Computed properties of WVS4 (P-3m1)

WVS4 was modelled from MoVS4 (P-3m1; itself made from MoS2 by substitution) by replacing Mo by W.

The DFT code relaxed the cell in PBE+D3(BJ), with the DFT code's soft PAW datasets, plane waves to 420 eV, Gaussian smearing of 0.1 eV. That geometry also served for r2SCAN.

Computing times, on virtual CPUs of a shared Intel Xeon (Granite Rapids) server
Method | k-points | One run
PBE+D3(BJ) | 11×11×1 | 78 s on 1 CPU
r2SCAN | 11×11×1 | 3.1 min on 1 CPU
One run is the wall time to compute the 12-atom cell from scratch, at fixed geometry with those k-points, plus any analysis of its bands, orbitals and charges, which differs between methods.

The density of states is a broadened average over interpolated bands, and can be 20% or more from the value at the Fermi level itself. The formation energy's elemental references include the S8 molecule. Bulk WVS4 was computed with parallel spins. At its relaxed geometry under PBE+D3(BJ), the lower of two antiparallel starts ends within 15 meV per magnetic atom, so the true order is left open.

Trigonal, P-3m1 (No. 164), with a = 3.147 Å, c = 23.707 Å
S 2d (1/3, 2/3, 0.0599), 2d (1/3, 2/3, 0.1847), 2d (2/3, 1/3, 0.4387), 2d (2/3, 1/3, 0.3058)
V 2d (2/3, 1/3, 0.1221)
W 2d (1/3, 2/3, 0.3722)

Method | Formation energy (eV/atom) | Spin moment per atom (μB) | Volume per atom (Å³) | Density of states within 0.4 eV of E_F (states/eV per atom)
PBE+D3(BJ) | −0.982 | 0.13 | 16.95 | 0.27
r2SCAN | n/a | 0.15 | n/a | 0.15

It has no band gap in PBE+D3(BJ), and the states at the Fermi level are mainly V d.